Relaxed structures: Sr2RuSnO6

In Sr2RuSnO6, every Sn atom was replaced by Zr, Hf or Pb. Each began in the structure of Sr2RuSnO6, and the atoms and the lattice relaxed within its symmetry.

Sr2RuPbO6 (I4/m), held on the lattice of Sr2RuSnO6, spin-polarized, relaxed in PBE (VASP):
{"group": "I4/m", "cell": {"a": 5.676, "c": 8.195}, "sites": [["O", "4e", 0, 0, 0.2354], ["O", "8h", 0.1657, 0.693, 0], ["Pb", "2b", 0, 0, 0.5], ["Ru", "2a", 0, 0, 0], ["Sr", "4d", 0, 0.5, 0.25]]}
